Magnetic moments of FeCo4O5 (P-1)

The starting structure is that of Mg4FeO5 (C2/m), with Mg replaced by Co.

Method
VASP relaxed the atoms and the lattice in PBE+U, with PBE PAW potentials (O, Fe_pv, Co), a 520 eV cutoff, Gaussian smearing of 0.05 eV, U = 5.3 eV on Fe d, U = 3.32 eV on Co d and 8×4×2 k-points along the computed cell's own vectors. r2SCAN was run once at that geometry, with no U, from the same starting spins. The spins are collinear and spin–orbit coupling is left out, so no moment has an orbital part. An atom's moment is the part within a sphere round it, so the atoms' moments needn't add up to the cell's. In a test, such moments on V to Ni lay typically 0.2 to 0.4 μB from measured ordered moments. In a test, a search of spin orders like the one below ended with antiparallel spins for three in four known antiferromagnets, and with parallel ones for seven in eight ferromagnets.

Computing times, on virtual CPUs of a shared server
Method | k-points | Work | Runs | Total CPU time
PBE+U (VASP) | 8×4×2 | 1 cell of 20 atoms, relaxed | 15 | 40 h
r2SCAN (VASP) | 8×4×2 | 1 cell of 20 atoms, fixed geometry | 1 | 9.6 h
A total includes any relaxation, mostly from another method's geometry, and further runs for band edges, spin states, other properties or references, whose cells and meshes can differ.

The relaxed crystal lies within 0.1 Å of the higher symmetry C2/m. In a test of crystals so near a higher symmetry, about one in twenty had stopped over 1 meV per atom short of its minimum. The PBE+U formation energy is against the pure elements, each relaxed by the same method but with no U on Fe or Co. It includes the fitted corrections of Wang et al. (2021) that the Materials Project uses: −0.687 eV for each O, −2.256 eV for each Fe and −1.638 eV for each Co. In a test on known compounds, such values lay typically 0.05 eV per atom from measured enthalpies, and over 0.18 in one case of ten. It doesn't show whether the crystal is stable against other compounds.

Structure
The crystal is triclinic (P-1). Its 20-atom cell in POSCAR format:
FeCo4O5
1.0
2.6344 -1.5287 -0.0028
2.6144 4.5518 0.013
-1.5291 0.0373 12.4622
O Fe Co
10 2 8
Direct
0 0 0.5
0.3325 0.109 0.1043
0.1675 0.391 0.8957
0.9119 0.3043 0.3023
0.5881 0.1957 0.6977
0.5 0.5 0.5
0.8325 0.609 0.1043
0.6675 0.891 0.8957
0.4119 0.8043 0.3023
0.0881 0.6957 0.6977
0.75 0.25 0
0.25 0.75 0
0.1296 0.0436 0.7967
0.3704 0.4564 0.2033
0.044 0.3479 0.5989
0.456 0.1521 0.4011
0.6296 0.5436 0.7967
0.8704 0.9564 0.2033
0.544 0.8479 0.5989
0.956 0.6521 0.4011

Spin moments in μB, in the same order of atoms:
PBE+U: 0.00 0.00 0.00 0.00 0.00 0.00 0.00 0.00 0.00 0.00 3.69 −3.69 2.67 2.67 −2.66 −2.66 −2.67 −2.67 2.66 2.66
r2SCAN: 0.00 0.02 0.02 0.00 0.00 0.00 −0.02 −0.02 0.00 0.00 3.58 −3.58 2.59 2.59 −2.60 −2.60 −2.59 −2.59 2.60 2.60

Results
Property | Method and value
Net spin moment of the 20-atom cell | PBE+U gives 0.00 μB, r2SCAN gives 0.00 μB
Formation energy | PBE+U gives −1.304 eV/atom
Volume | PBE+U gives 9.96 Å³ per atom

In PBE+U the state given has antiparallel spins that cancel, and a gap at the computed k-points. Its spins started with sizes of 5 μB on Fe and 4 μB on Co. The cell was doubled to hold this order. The crystal was first relaxed from a start with parallel spins, and two other patterns of signs were then tried at that geometry. The lower lay 77 meV per atom of Co or Fe below the first state, so it was relaxed in its turn and is the one given. The first had parallel spins, with a net moment of 32.00 μB for this cell. An order that wasn't tried may lie lower. The relaxation kept the symmetry of the atoms and their starting spins. Any distortions of under 0.02 Å were then averaged out. The crystal started in the space group C2/m and ended in P-1. That change may belong to this one state at 0 K, and need not be seen in a sample.